Relaxed structures: FeCo2PtNi4

One point defect at a time was put into FeCo2PtNi4: Pt-on-Co antisite; Ni vacancy (next to 4 Co, 4 Ni and 4 Pt). The perfect cell has 32 atoms. Its lattice was held, and the atoms relaxed.

A neutral Pt-on-Co antisite in FeCo2PtNi4 (P4mm), 32-atom cell, spin-polarized, relaxed in r2SCAN:
32
Lattice="0 7.1338 0 -7.1338 0 0 3.5669 -3.5669 7.1812" pbc="T T T"
Pt -3.567 0.009 0.004
Pt -3.567 3.558 0.004
Co -3.567 1.783 1.826
Co -3.567 5.35 1.816
Co 0 5.35 1.832
Co -5.312 -0.05 1.853
Co -1.822 -0.05 1.853
Pt 0 1.783 1.894
Co -5.312 3.617 1.853
Co -1.822 3.617 1.853
Ni -1.798 -1.783 3.635
Ni 1.798 -1.783 3.635
Fe 0 -0.054 3.626
Fe -3.567 -0.006 3.593
Ni -5.315 1.783 3.64
Ni -1.818 1.783 3.64
Fe -3.567 3.573 3.593
Fe 0 3.621 3.626
Ni -3.567 -1.783 5.325
Ni 0 -1.783 5.338
Ni -1.781 -0.003 5.323
Ni 1.781 -0.003 5.323
Ni -3.567 1.783 5.304
Ni 0 1.783 5.314
Ni -1.781 3.57 5.323
Ni 1.781 3.57 5.323
Ni -1.795 -1.783 7.147
Ni 1.795 -1.783 7.147
Pt -3.567 0.051 7.147
Pt -3.567 3.516 7.147
Ni -1.759 1.783 7.161
Ni 1.759 1.783 7.161

A neutral Pt-on-Co antisite in FeCo2PtNi4 (P4mm), 32-atom cell, spin-polarized, relaxed in PBEsol:
32
Lattice="0 7.0916 0 -7.0916 0 0 3.5458 -3.5458 7.0991" pbc="T T T"
Pt -3.546 0.003 0.007
Pt -3.546 3.543 0.007
Ni -5.299 5.319 0.008
Ni -1.792 5.319 0.008
Co -5.286 -0.045 1.838
Co -1.806 -0.045 1.838
Co -3.546 1.773 1.821
Co -5.286 3.591 1.838
Co -1.806 3.591 1.838
Co -3.546 5.319 1.825
Co 0 5.319 1.832
Pt 0 1.773 1.872
Fe -3.546 -0.006 3.546
Fe -3.546 3.552 3.546
Ni -1.78 -1.773 3.566
Ni 1.78 -1.773 3.566
Fe 0 -0.05 3.583
Ni -5.277 1.773 3.58
Ni -1.815 1.773 3.58
Fe 0 3.596 3.583
Ni -3.546 1.773 5.237
Ni 0 1.773 5.245
Ni -3.546 -1.773 5.251
Ni 0 -1.773 5.273
Ni -1.769 -0.003 5.251
Ni 1.769 -0.003 5.251
Ni -1.769 3.549 5.251
Ni 1.769 3.549 5.251
Ni -1.777 -1.773 7.08
Ni 1.777 -1.773 7.08
Pt -3.546 0.046 7.066
Pt -3.546 3.499 7.066

A neutral Ni vacancy (next to 4 Co, 4 Ni and 4 Pt) in FeCo2PtNi4 (P4mm), 32-atom cell, spin-polarized, relaxed in r2SCAN:
{"group": "I4mm", "cell": {"a": 7.134, "c": 14.362}, "sites": [["Co", "8d", 0, 0.2474, 0.3779], ["Co", "8d", 0, 0.2493, 0.8782], ["Fe", "8c", 0.2494, 0.2494, 0], ["Ni", "2a", 0, 0, 0.0037], ["Ni", "2a", 0, 0, 0.5038], ["Ni", "2a", 0, 0, 0.7487], ["Ni", "4b", 0, 0.5, 0.0023], ["Ni", "4b", 0, 0.5, 0.2489], ["Ni", "8d", 0, 0.2509, 0.1207], ["Ni", "8d", 0, 0.2511, 0.6208], ["Pt", "8c", 0.2444, 0.2444, 0.2499]]}

A neutral Ni vacancy (next to 4 Co, 4 Ni and 4 Pt) in FeCo2PtNi4 (P4mm), 32-atom cell, spin-polarized, relaxed in PBEsol:
{"group": "I4mm", "cell": {"a": 7.092, "c": 14.198}, "sites": [["Co", "8d", 0, 0.2491, 0.3796], ["Co", "8d", 0, 0.2501, 0.8785], ["Fe", "8c", 0.2497, 0.2497, 0.9996], ["Ni", "2a", 0, 0, 0.0005], ["Ni", "2a", 0, 0, 0.5016], ["Ni", "2a", 0, 0, 0.7507], ["Ni", "4b", 0, 0.5, 0.0001], ["Ni", "4b", 0, 0.5, 0.251], ["Ni", "8d", 0, 0.2502, 0.1195], ["Ni", "8d", 0, 0.2509, 0.6207], ["Pt", "8c", 0.243, 0.243, 0.2504]]}
